Relaxed structures from a DFT study of interstitial P in C (Fd-3m)

They can include metastable forms and reference structures, such as a clean host or a free molecule. Learned potentials proposed many of the starting structures, and made any amorphous part.

A periodic cell (C128P, net moment 1 μB), relaxed in DD-RSH-CAM:
129
Lattice="7.1195 -7.1195 0 7.1195 0 7.1195 0 -7.1195 7.1195" pbc="T T T"
C 6.683 -5.787 1.339
C 1.303 -0.393 1.323
C 5.205 -3.855 1.393
C 2.987 -2.045 1.415
C 3.886 -4.144 1.986
C 3.954 -5.449 2.142
C 7.534 -8.42 2.218
C 5.804 -6.722 2.214
C 2.122 -2.973 2.268
C 6.669 -7.566 3.102
C 4.902 -5.911 3.102
C 8.446 -5.76 3.109
C 6.7 -3.97 3.129
C 3.079 -3.746 3.13
C 1.265 -2.154 3.129
C 4.916 -2.147 3.128
C 3.105 -0.391 3.125
C 2.254 -4.843 3.947
C 7.541 -10.204 3.999
C 5.769 -8.45 3.997
C 9.318 -8.407 4.006
C 3.998 -6.71 4.008
C 7.544 -6.654 3.99
C 5.744 -4.877 3.955
C 3.998 -3.007 4.027
C 6.662 -9.334 4.887
C 4.874 -7.558 4.883
C 8.433 -7.536 4.888
C 3.123 -5.755 4.855
C 6.645 -5.763 4.867
C 10.225 -5.781 4.878
C 1.339 -3.977 4.866
C 4.874 -3.975 4.862
C 8.436 -3.987 4.884
C 3.109 -2.169 4.899
C 6.672 -2.197 4.888
C 4.891 -0.407 4.896
C 7.566 -11.984 5.766
C 5.775 -10.211 5.772
C 9.339 -10.209 5.765
C 3.993 -8.417 5.758
C 7.547 -8.436 5.775
C 11.113 -8.436 5.768
C 5.764 -6.655 5.765
C 9.323 -6.667 5.771
C 2.217 -6.638 5.757
C 3.996 -4.868 5.756
C 7.538 -4.883 5.766
C 5.775 -3.098 5.762
C 4.912 -9.252 6.604
C 10.222 -7.589 6.632
C 10.143 -4.098 6.591
C 6.681 -11.104 6.667
C 8.447 -9.334 6.656
C 3.103 -7.521 6.653
C 6.661 -7.537 6.662
C 1.33 -5.756 6.656
C 4.884 -5.757 6.653
C 8.413 -5.792 6.661
C 11.992 -5.771 6.69
C 3.107 -3.985 6.653
C 6.664 -3.987 6.658
C 4.887 -2.217 6.653
C 8.444 -2.2 6.669
C 6.667 -0.425 6.668
C 9.336 -11.99 7.548
C 11.115 -10.224 7.546
C 9.328 -8.459 7.544
C 12.898 -8.459 7.545
C 11.097 -6.754 7.504
C 3.993 -6.639 7.547
C 5.773 -4.874 7.547
C 7.552 -13.765 7.555
C 5.824 -12.003 7.599
C 7.567 -10.207 7.556
C 2.18 -8.373 7.554
C 5.783 -8.409 7.553
C 7.538 -6.668 7.551
C 9.303 -4.947 7.553
C 7.556 -3.099 7.554
P 3.951 -10.275 7.665
C 8.451 -11.106 8.444
C 10.224 -9.343 8.438
C 8.42 -7.583 8.441
C 12.012 -7.597 8.428
C 4.885 -7.52 8.444
C 10.147 -6.002 8.374
C 3.106 -5.756 8.441
C 6.665 -5.76 8.44
C 4.887 -3.989 8.44
C 6.666 -2.213 8.443
C 6.717 -9.278 8.457
C 8.447 -3.978 8.458
C 9.33 -13.757 9.337
C 7.564 -11.994 9.343
C 11.114 -11.992 9.334
C 9.335 -10.223 9.335
C 12.894 -10.223 9.332
C 11.112 -8.467 9.331
C 7.567 -8.424 9.333
C 9.281 -6.748 9.317
C 5.778 -6.64 9.335
C 7.558 -4.872 9.331
C 5.917 -10.122 9.39
C 3.988 -8.371 9.364
C 10.225 -11.109 10.227
C 8.448 -9.332 10.228
C 12.004 -9.342 10.225
C 10.212 -7.592 10.227
C 6.679 -7.525 10.226
C 4.888 -5.758 10.227
C 8.464 -5.762 10.199
C 6.666 -3.986 10.225
C 11.113 -13.763 11.121
C 9.333 -11.997 11.117
C 12.895 -11.992 11.117
C 7.566 -10.219 11.132
C 11.112 -10.225 11.119
C 9.332 -8.456 11.119
C 5.79 -8.398 11.128
C 7.568 -6.639 11.113
C 12.002 -11.111 12.009
C 10.223 -9.337 12.01
C 8.451 -7.542 12
C 6.672 -5.756 12.007
C 12.898 -13.763 12.91
C 11.104 -12.029 12.877
C 9.314 -10.232 12.884
C 7.556 -8.43 12.896

A periodic cell (C128P, charge -1), relaxed in DD-RSH-CAM:
129
Lattice="7.1195 -7.1195 0 7.1195 0 7.1195 0 -7.1195 7.1195" pbc="T T T"
C 6.671 -5.818 1.326
C 4.886 -4.042 1.325
C 3.111 -2.256 1.33
C 1.336 -0.473 1.331
C 7.543 -8.488 2.206
C 5.769 -6.709 2.21
C 3.983 -4.93 2.214
C 2.211 -3.142 2.215
C 6.658 -7.593 3.103
C 4.887 -5.819 3.102
C 8.45 -5.815 3.112
C 3.113 -4.062 3.082
C 6.678 -4.039 3.105
C 4.917 -2.265 3.084
C 1.29 -2.247 3.073
C 3.104 -0.468 3.098
C 9.231 -8.426 3.889
C 4.05 -3.24 3.905
C 7.54 -10.266 3.998
C 5.769 -8.484 3.996
C 3.996 -6.704 3.997
C 7.534 -6.694 4.001
C 2.211 -4.929 4.002
C 5.786 -4.939 3.996
C 5.091 -0.464 4.835
C 6.657 -9.373 4.89
C 4.885 -7.594 4.888
C 8.405 -7.564 4.889
C 3.111 -5.814 4.888
C 6.662 -5.812 4.887
C 10.225 -5.829 4.923
C 1.288 -4.072 4.897
C 4.918 -4.06 4.878
C 8.46 -4.041 4.889
C 6.723 -2.271 4.872
P 3.117 -2.206 4.94
C 4.522 -1.495 5.646
C 7.542 -12.058 5.775
C 9.227 -10.376 5.837
C 5.77 -10.267 5.779
C 3.997 -8.485 5.779
C 7.539 -8.483 5.781
C 2.224 -6.703 5.779
C 5.769 -6.702 5.779
C 9.243 -6.612 5.836
C 4 -4.927 5.775
C 7.545 -4.913 5.785
C 5.869 -3.196 5.782
C 10.419 -8.261 6.022
C 6.657 -11.161 6.671
C 4.885 -9.376 6.67
C 8.404 -9.375 6.699
C 3.113 -7.593 6.67
C 6.654 -7.59 6.673
C 1.336 -5.813 6.671
C 4.885 -5.812 6.669
C 8.385 -5.756 6.678
C 11.998 -5.827 6.665
C 6.698 -4.054 6.663
C 3.104 -4.046 6.675
C 10.227 -4.034 6.673
C 5.094 -2.308 6.676
C 8.462 -2.256 6.67
C 6.704 -0.469 6.675
C 9.988 -7.372 6.891
C 11.133 -10.227 7.521
C 7.574 -13.822 7.561
C 5.769 -12.054 7.555
C 9.347 -12.047 7.569
C 3.995 -10.266 7.559
C 7.533 -10.263 7.569
C 2.224 -8.484 7.561
C 5.77 -8.484 7.561
C 12.951 -8.491 7.574
C 3.998 -6.702 7.562
C 7.522 -6.688 7.576
C 11.077 -6.661 7.603
C 5.773 -4.918 7.558
C 9.319 -4.905 7.569
C 7.566 -3.144 7.561
C 9.241 -8.427 7.653
C 8.45 -11.151 8.448
C 10.225 -9.34 8.434
C 11.998 -7.598 8.436
C 4.884 -4.023 8.442
C 6.661 -9.377 8.452
C 4.886 -7.594 8.451
C 8.383 -7.585 8.508
C 3.11 -5.811 8.451
C 6.649 -5.806 8.457
C 10.22 -5.788 8.475
C 8.446 -4.024 8.454
C 6.682 -2.246 8.456
C 9.348 -13.814 9.335
C 7.561 -12.046 9.337
C 11.12 -12.043 9.34
C 5.785 -10.268 9.325
C 9.346 -10.258 9.329
C 12.893 -10.259 9.336
C 3.999 -8.488 9.337
C 11.114 -8.478 9.333
C 5.774 -6.705 9.345
C 7.549 -4.919 9.345
C 7.544 -8.479 9.351
C 9.319 -6.694 9.358
C 10.231 -11.155 10.227
C 8.459 -9.375 10.222
C 12.003 -9.372 10.224
C 6.697 -7.601 10.21
C 10.227 -7.59 10.229
C 4.884 -5.821 10.24
C 8.446 -5.809 10.239
C 6.657 -4.032 10.23
C 9.347 -12.054 11.124
C 12.893 -12.047 11.124
C 7.586 -10.274 11.109
C 11.117 -10.266 11.117
C 5.867 -8.481 11.068
C 9.344 -8.484 11.117
C 7.565 -6.702 11.119
C 11.133 -13.859 11.155
C 12.003 -11.158 12.011
C 10.232 -9.375 12.007
C 8.461 -7.593 12.008
C 6.682 -5.807 12.018
C 12.95 -13.808 12.891
C 11.114 -12.049 12.905
C 9.344 -10.266 12.899
C 7.582 -8.487 12.896

A periodic cell (C128P, charge -3), relaxed in DD-RSH-CAM:
129
Lattice="7.1195 -7.1195 0 7.1195 0 7.1195 0 -7.1195 7.1195" pbc="T T T"
C 6.691 -5.798 1.32
C 4.909 -4.019 1.317
C 3.079 -2.284 1.308
C 1.337 -0.47 1.315
C 7.569 -8.478 2.206
C 5.8 -6.689 2.211
C 4.023 -4.906 2.211
C 2.225 -3.142 2.197
C 6.689 -7.58 3.102
C 4.914 -5.797 3.102
C 8.458 -5.792 3.11
C 3.136 -4.012 3.1
C 6.686 -4.015 3.101
C 1.345 -2.246 3.099
C 4.907 -2.219 3.068
C 3.106 -0.454 3.095
C 7.575 -10.254 3.99
C 5.798 -8.469 3.992
C 9.346 -8.473 3.995
C 4.024 -6.69 3.991
C 7.57 -6.684 3.999
C 2.26 -4.91 3.994
C 5.797 -4.906 3.997
C 4.028 -3.121 3.986
C 6.69 -9.362 4.884
C 4.908 -7.587 4.877
C 8.465 -7.577 4.887
C 3.137 -5.802 4.886
C 6.686 -5.792 4.893
C 10.198 -5.785 4.926
C 1.358 -4.023 4.882
C 4.919 -4.017 4.892
C 8.45 -4.018 4.885
C 3.133 -2.237 4.879
C 6.668 -2.216 4.857
C 4.906 -0.426 4.859
C 3.993 -8.503 5.733
C 2.217 -6.708 5.745
C 7.582 -12.035 5.772
C 5.791 -10.252 5.774
C 9.369 -10.256 5.777
C 7.575 -8.468 5.777
C 11.147 -8.464 5.762
C 5.798 -6.69 5.778
C 9.345 -6.676 5.783
C 4.03 -4.923 5.788
C 7.565 -4.877 5.778
C 5.827 -3.125 5.768
C 4.912 -9.387 6.633
C 3.037 -7.652 6.551
C 8.482 -5.794 6.644
C 6.744 -3.947 6.589
C 6.695 -11.139 6.661
C 8.478 -9.361 6.664
C 6.69 -7.57 6.668
C 10.255 -7.578 6.655
C 4.852 -5.889 6.665
C 1.36 -5.808 6.664
C 12.029 -5.794 6.66
C 3.141 -4.036 6.677
C 10.246 -4.02 6.661
C 4.918 -2.25 6.659
C 8.45 -2.244 6.659
C 6.686 -0.459 6.655
C 3.885 -6.883 7.321
C 7.576 -13.811 7.549
C 5.8 -12.027 7.549
C 4.006 -10.263 7.541
C 2.198 -8.498 7.519
C 5.78 -8.496 7.52
C 12.917 -8.474 7.547
C 7.639 -6.674 7.514
C 11.143 -6.688 7.548
C 9.362 -4.906 7.547
C 7.566 -3.136 7.519
C 9.381 -12.048 7.569
C 11.149 -10.266 7.565
C 7.583 -10.25 7.557
C 9.378 -8.473 7.552
C 5.5 -5.28 7.922
C 4.652 -7.808 8.158
C 8.481 -11.143 8.45
C 6.691 -9.353 8.45
C 10.257 -9.363 8.444
C 8.505 -7.587 8.432
C 12.033 -7.58 8.438
C 10.259 -5.796 8.438
C 8.482 -4.003 8.435
C 6.685 -2.251 8.434
C 3.163 -5.889 8.509
C 6.883 -5.815 8.457
C 4.854 -4.021 8.531
P 4.906 -6.431 9.074
C 9.33 -13.824 9.342
C 7.577 -12.027 9.333
C 12.919 -10.255 9.332
C 5.797 -10.244 9.325
C 3.938 -8.528 9.27
C 11.144 -8.468 9.332
C 9.38 -6.687 9.33
C 7.639 -4.872 9.315
C 9.337 -10.223 9.35
C 7.637 -8.511 9.352
C 6.396 -6.745 9.392
C 11.013 -11.788 9.53
C 8.486 -9.368 10.212
C 12.028 -9.354 10.229
C 10.259 -7.578 10.221
C 8.505 -5.79 10.23
C 6.691 -4.027 10.212
C 10.157 -11.026 10.295
C 6.864 -7.643 10.285
C 11.77 -12.631 10.448
C 9.319 -11.996 11.138
C 12.9 -11.998 11.136
C 7.57 -10.239 11.108
C 11.112 -10.208 11.147
C 9.363 -8.469 11.111
C 5.812 -8.435 11.076
C 11.056 -13.747 11.168
C 7.637 -6.712 11.153
C 12.031 -11.11 12.029
C 10.248 -9.355 12
C 8.487 -7.571 12.01
C 6.692 -5.808 11.994
C 12.916 -13.802 12.884
C 11.126 -12.018 12.904
C 9.344 -10.249 12.89
C 7.57 -8.467 12.88

A periodic cell (C128P, charge +3), relaxed in DD-RSH-CAM:
129
Lattice="7.1195 -7.1195 0 7.1195 0 7.1195 0 -7.1195 7.1195" pbc="T T T"
C 6.677 -5.777 1.329
C 1.306 -0.398 1.322
C 5.05 -3.894 1.388
C 3.006 -2.076 1.406
C 7.545 -8.43 2.208
C 5.819 -6.735 2.19
C 3.951 -5.534 2.183
C 2.141 -3.009 2.235
C 4.017 -4.257 2.273
C 6.68 -7.569 3.105
C 4.924 -5.931 3.136
C 8.443 -5.759 3.103
C 6.679 -3.971 3.107
C 1.291 -2.17 3.123
C 4.903 -2.14 3.131
C 3.102 -0.391 3.119
C 3.058 -3.791 3.186
C 7.551 -10.207 3.993
C 5.778 -8.45 3.987
C 9.327 -8.409 4.003
C 3.971 -6.726 4.029
C 7.55 -6.65 3.988
C 2.224 -4.863 3.986
C 5.757 -4.862 3.975
C 4.005 -2.998 4.057
C 6.68 -9.327 4.873
C 4.894 -7.556 4.883
C 8.44 -7.533 4.883
C 3.112 -5.761 4.877
C 6.654 -5.762 4.872
C 10.222 -5.775 4.87
C 1.328 -3.974 4.883
C 4.874 -3.973 4.883
C 8.431 -3.987 4.874
C 3.102 -2.165 4.91
C 6.665 -2.198 4.884
C 4.885 -0.409 4.891
C 5.803 -10.212 5.745
C 3.986 -8.406 5.747
C 7.558 -11.99 5.772
C 9.335 -10.207 5.775
C 7.559 -8.429 5.769
C 11.115 -8.434 5.773
C 9.33 -6.661 5.768
C 2.207 -6.643 5.767
C 5.771 -6.646 5.768
C 3.992 -4.87 5.769
C 7.542 -4.874 5.766
C 5.777 -3.095 5.77
C 4.99 -9.216 6.565
C 10.22 -7.582 6.634
C 10.15 -4.083 6.591
C 6.673 -11.099 6.667
C 8.443 -9.328 6.659
C 3.102 -7.517 6.658
C 6.679 -7.522 6.656
C 1.323 -5.756 6.662
C 4.887 -5.754 6.657
C 8.426 -5.781 6.658
C 11.993 -5.779 6.667
C 3.104 -3.983 6.66
C 6.663 -3.987 6.66
C 4.886 -2.216 6.656
C 8.433 -2.2 6.665
C 6.665 -0.427 6.663
C 7.55 -13.768 7.549
C 9.333 -11.989 7.548
C 11.113 -10.22 7.549
P 3.965 -10.139 7.508
C 9.33 -8.454 7.546
C 12.902 -8.463 7.541
C 2.176 -8.38 7.547
C 5.808 -8.383 7.549
C 11.121 -6.755 7.493
C 7.55 -6.655 7.548
C 3.993 -6.634 7.549
C 5.79 -12.016 7.572
C 7.561 -10.209 7.555
C 5.774 -4.872 7.551
C 9.309 -4.917 7.555
C 7.553 -3.1 7.551
C 8.446 -11.106 8.441
C 6.7 -9.284 8.441
C 10.221 -9.341 8.439
C 8.424 -7.575 8.434
C 12.017 -7.601 8.424
C 4.889 -7.512 8.441
C 10.158 -5.966 8.355
C 3.103 -5.752 8.441
C 6.668 -5.759 8.438
C 4.886 -3.986 8.439
C 6.668 -2.216 8.441
C 8.441 -3.985 8.456
C 9.329 -13.756 9.331
C 7.556 -11.992 9.334
C 11.114 -11.99 9.33
C 9.331 -10.222 9.332
C 12.894 -10.222 9.33
C 11.112 -8.467 9.33
C 7.559 -8.427 9.339
C 9.279 -6.744 9.347
C 5.779 -6.636 9.335
C 7.552 -4.874 9.335
C 5.861 -10.112 9.376
C 3.993 -8.371 9.362
C 10.223 -11.109 10.219
C 8.441 -9.334 10.223
C 12.006 -9.34 10.222
C 10.207 -7.6 10.234
C 6.674 -7.525 10.224
C 4.885 -5.756 10.223
C 8.452 -5.763 10.211
C 6.667 -3.983 10.223
C 11.112 -13.762 11.115
C 9.33 -11.993 11.109
C 12.897 -11.994 11.11
C 7.554 -10.214 11.119
C 11.112 -10.225 11.109
C 9.32 -8.459 11.121
C 5.787 -8.397 11.128
C 7.558 -6.643 11.116
C 12.007 -11.108 11.995
C 10.223 -9.337 11.997
C 8.444 -7.542 12.002
C 6.668 -5.757 12.007
C 12.898 -13.771 12.896
C 11.11 -12.026 12.866
C 9.303 -10.219 12.872
C 7.551 -8.43 12.891

A periodic cell (C128P, charge -2, net moment 1 μB), relaxed in DD-RSH-CAM:
129
Lattice="7.1195 -7.1195 0 7.1195 0 7.1195 0 -7.1195 7.1195" pbc="T T T"
C 3.101 -2.184 1.334
C 6.658 -5.773 1.378
C 1.318 -0.434 1.366
C 2.079 -2.983 2.177
C 7.533 -8.44 2.258
C 5.794 -6.73 2.268
C 4.393 -4.108 2.298
C 3.898 -5.353 2.459
C 6.676 -7.577 3.141
C 8.459 -5.784 3.142
P 2.966 -4.074 3.102
C 6.706 -3.997 3.109
C 1.284 -2.175 3.138
C 4.981 -2.173 3.078
C 3.111 -0.446 3.149
C 4.925 -5.993 3.225
C 4.354 -3.37 3.678
C 7.539 -10.228 4.037
C 5.778 -8.465 4.04
C 7.568 -6.678 4.034
C 5.824 -4.967 4.026
C 9.332 -8.443 4.056
C 4.005 -6.769 4.099
C 2.055 -4.978 4.181
C 6.669 -9.34 4.922
C 8.449 -7.546 4.916
C 6.7 -5.801 4.919
C 10.233 -5.781 4.931
C 4.956 -4.056 4.865
C 8.457 -4.004 4.926
C 6.667 -2.227 4.912
C 4.877 -0.448 4.928
C 4.887 -7.6 4.955
C 3.083 -5.815 4.956
C 1.274 -4.008 4.98
C 3.032 -2.143 4.998
C 7.526 -12.002 5.838
C 5.781 -10.22 5.806
C 9.33 -10.204 5.813
C 11.081 -8.456 5.807
C 4.002 -8.449 5.815
C 7.564 -8.442 5.81
C 2.205 -6.688 5.832
C 5.785 -6.672 5.81
C 9.344 -6.666 5.823
C 3.992 -4.885 5.778
C 7.57 -4.895 5.816
C 5.773 -3.13 5.775
C 6.68 -11.114 6.701
C 4.895 -9.295 6.665
C 8.455 -9.342 6.704
C 3.101 -7.559 6.705
C 10.244 -7.557 6.712
C 6.682 -7.539 6.696
C 1.315 -5.782 6.714
C 4.885 -5.773 6.685
C 8.469 -5.768 6.718
C 12.003 -5.768 6.728
C 3.109 -3.994 6.679
C 6.659 -3.999 6.681
C 10.257 -3.992 6.72
C 4.878 -2.234 6.674
C 8.441 -2.222 6.699
C 6.657 -0.446 6.706
C 4.037 -10.152 7.524
C 7.541 -13.788 7.601
C 5.804 -11.974 7.587
C 9.343 -12.008 7.582
C 7.586 -10.208 7.58
C 11.115 -10.236 7.576
C 12.885 -8.47 7.581
C 2.212 -8.433 7.584
C 5.803 -8.414 7.575
C 9.343 -8.448 7.595
C 3.997 -6.662 7.582
C 7.569 -6.659 7.598
C 11.111 -6.696 7.598
C 5.773 -4.891 7.58
C 9.367 -4.885 7.635
C 7.524 -3.113 7.565
C 5.092 -10.873 8.331
C 6.771 -9.26 8.447
C 8.463 -11.119 8.472
C 10.232 -9.349 8.476
C 8.456 -7.564 8.498
C 12.012 -7.589 8.479
C 4.892 -7.545 8.472
C 10.211 -5.895 8.504
C 3.109 -5.78 8.477
C 6.664 -5.773 8.479
C 4.885 -4.003 8.472
C 8.413 -3.982 8.466
C 6.655 -2.225 8.473
C 5.948 -10.084 9.28
C 9.34 -13.792 9.374
C 7.575 -12.011 9.365
C 11.116 -12.012 9.369
C 9.344 -10.235 9.369
C 12.888 -10.236 9.37
C 11.116 -8.473 9.375
C 4.004 -8.442 9.366
C 7.592 -8.421 9.368
C 5.775 -6.664 9.37
C 9.31 -6.721 9.387
C 7.54 -4.887 9.378
C 10.23 -11.125 10.262
C 12.008 -9.352 10.264
C 8.457 -9.345 10.262
C 6.664 -7.559 10.268
C 10.222 -7.605 10.283
C 4.886 -5.782 10.263
C 8.403 -5.807 10.285
C 6.654 -4 10.265
C 7.568 -10.238 11.146
C 5.778 -8.442 11.149
C 11.115 -13.794 11.156
C 9.343 -12.014 11.156
C 12.887 -12.012 11.156
C 11.116 -10.239 11.156
C 9.332 -8.473 11.162
C 7.521 -6.692 11.16
C 12.009 -11.121 12.048
C 8.438 -7.574 12.047
C 10.229 -9.35 12.052
C 6.647 -5.785 12.056
C 12.88 -13.789 12.945
C 11.12 -12.009 12.943
C 9.342 -10.238 12.943
C 7.548 -8.458 12.93

A periodic cell (C128P, net moment 1 μB), relaxed in r2SCAN with forces of up to 0.12 eV/Å left:
129
Lattice="7.1195 -7.1195 0 7.1195 0 7.1195 0 -7.1195 7.1195" pbc="T T T"
C 6.655 -5.805 1.32
C 4.881 -4.009 1.327
C 3.104 -2.234 1.33
C 1.325 -0.461 1.328
C 7.544 -8.471 2.215
C 5.751 -6.695 2.197
C 3.982 -4.901 2.214
C 2.211 -3.122 2.221
C 6.649 -7.575 3.096
C 4.876 -5.804 3.095
C 8.434 -5.791 3.1
C 3.106 -4.043 3.087
C 6.658 -4.022 3.105
C 1.307 -2.226 3.095
C 4.887 -2.248 3.102
C 3.096 -0.432 3.089
C 9.252 -8.366 3.925
C 4.017 -3.208 3.933
C 7.551 -10.259 3.998
C 5.771 -8.472 3.988
C 3.991 -6.702 3.983
C 7.52 -6.668 3.991
C 2.211 -4.939 3.983
C 5.768 -4.922 3.992
C 10.208 -5.708 4.834
C 6.668 -9.36 4.884
C 4.885 -7.585 4.877
C 8.412 -7.511 4.883
C 3.105 -5.82 4.878
C 6.649 -5.79 4.881
C 1.294 -4.087 4.883
C 4.896 -4.05 4.883
C 8.439 -3.999 4.873
C 6.679 -2.253 4.885
C 4.937 -0.458 4.926
P 3.064 -2.187 4.993
C 9.253 -6.458 5.707
C 7.53 -12.066 5.773
C 5.774 -10.245 5.773
C 11.435 -8.619 5.835
C 3.994 -8.47 5.77
C 7.552 -8.48 5.788
C 2.214 -6.703 5.771
C 5.773 -6.699 5.77
C 3.994 -4.939 5.774
C 7.528 -4.877 5.77
C 5.828 -3.184 5.788
C 9.217 -10.41 5.86
C 10.13 -8.316 6.434
C 10.183 -7.009 6.593
C 8.393 -5.708 6.647
C 6.646 -11.158 6.668
C 8.354 -9.487 6.718
C 4.886 -9.355 6.663
C 3.107 -7.586 6.664
C 6.669 -7.586 6.662
C 1.322 -5.822 6.667
C 4.891 -5.818 6.666
C 12.034 -5.737 6.663
C 3.102 -4.086 6.694
C 6.681 -4.035 6.664
C 10.224 -3.991 6.661
C 5.032 -2.34 6.721
C 8.447 -2.236 6.666
C 6.676 -0.465 6.673
C 7.572 -6.697 7.531
C 7.552 -13.818 7.558
C 9.331 -12.067 7.574
C 5.776 -12.011 7.552
C 7.492 -10.304 7.578
C 11.146 -10.313 7.579
C 3.993 -10.236 7.556
C 9.311 -8.708 7.577
C 2.213 -8.469 7.557
C 5.774 -8.473 7.556
C 12.926 -8.489 7.579
C 3.996 -6.701 7.557
C 11.124 -6.544 7.554
C 5.788 -4.934 7.557
C 9.319 -4.865 7.558
C 7.556 -3.126 7.559
C 6.653 -9.374 8.449
C 4.888 -7.586 8.448
C 8.488 -7.615 8.395
C 11.974 -7.582 8.406
C 6.68 -5.819 8.444
C 8.431 -11.172 8.456
C 10.231 -9.45 8.478
C 3.107 -5.815 8.451
C 10.229 -5.747 8.457
C 4.903 -4.061 8.459
C 8.444 -4.001 8.45
C 6.678 -2.239 8.462
C 9.331 -13.798 9.328
C 11.119 -12.052 9.346
C 7.54 -12.042 9.337
C 9.337 -10.29 9.349
C 12.9 -10.262 9.338
C 5.77 -10.244 9.336
C 3.991 -8.467 9.339
C 7.568 -8.481 9.314
C 11.102 -8.484 9.313
C 5.781 -6.703 9.338
C 9.35 -6.703 9.304
C 7.559 -4.917 9.331
C 10.225 -11.143 10.218
C 8.452 -9.369 10.214
C 12.007 -9.361 10.213
C 6.679 -7.595 10.215
C 10.227 -7.591 10.206
C 4.89 -5.817 10.241
C 8.449 -5.822 10.207
C 6.668 -4.03 10.227
C 11.098 -13.81 11.14
C 9.329 -11.99 11.081
C 12.894 -12.034 11.118
C 7.555 -10.245 11.105
C 11.114 -10.243 11.103
C 5.791 -8.475 11.115
C 9.334 -8.473 11.102
C 7.558 -6.704 11.106
C 12.01 -11.12 11.995
C 10.227 -9.354 11.995
C 8.448 -7.589 11.998
C 6.664 -5.815 12.005
C 12.908 -13.792 12.91
C 11.119 -11.98 12.878
C 9.331 -10.235 12.887
C 7.558 -8.473 12.893
